VW2MoSi8 (P4/mmm)

The starting structure is that of WMoSi4 (P4/mmm), with 1/2 of the Mo replaced by V in one ordered arrangement.

Method
Structure relaxed by LDA in the program GPAW. Relaxed separately: the machine-learned potential PET-OMat-S and PBE (VASP).

Computing times, on virtual CPUs of a shared server
Method | k-points | One run
LDA (GPAW) | 11×11×2 | 3.3 min on 2 CPUs
PBE (VASP) | 11×11×2 | not given
r2SCAN (VASP) | 11×11×2 | not given
PET-OMat-S | n/a | under 1 s on 1 CPU
One run is the wall time to compute the 12-atom cell from scratch, at fixed geometry with those k-points, plus any analysis of its bands, orbitals and charges, which differs between methods.

The density of states is a broadened average over interpolated bands, and can be 20% or more from the value at the Fermi level itself.

Structure
The crystal is tetragonal (P4/mmm). Its primitive cell in extended XYZ format, in Å:
12
Lattice="3.1625 0 0 0 3.1625 0 0 0 15.5323" pbc="T T T"
Si 1.581 1.581 1.29
Si 0 0 5.236
Si 0 0 2.616
Si 1.581 1.581 6.538
Si 1.581 1.581 8.994
Si 0 0 12.916
Si 0 0 10.296
Si 1.581 1.581 14.242
V 0 0 7.766
Mo 0 0 0
W 1.581 1.581 3.9
W 1.581 1.581 11.632

Properties
Property | Method and value
Formation energy (eV/atom) | LDA gives −0.487, PET-OMat-S gives −0.395, PBE gives −0.404
Volume per atom (Å³) | LDA gives 12.95, PET-OMat-S gives 13.45, PBE gives 13.42
Bulk modulus (GPa) | PET-OMat-S gives 199
Density of states within 0.4 eV of E_F (states/eV per atom) | LDA gives 0.22, PBE gives 0.23

It has no band gap in LDA, and the states at the Fermi level are mainly V d and W d.

Stability
At 0 K, PET-OMat-S finds no imaginary vibration in a supercell of 48 atoms.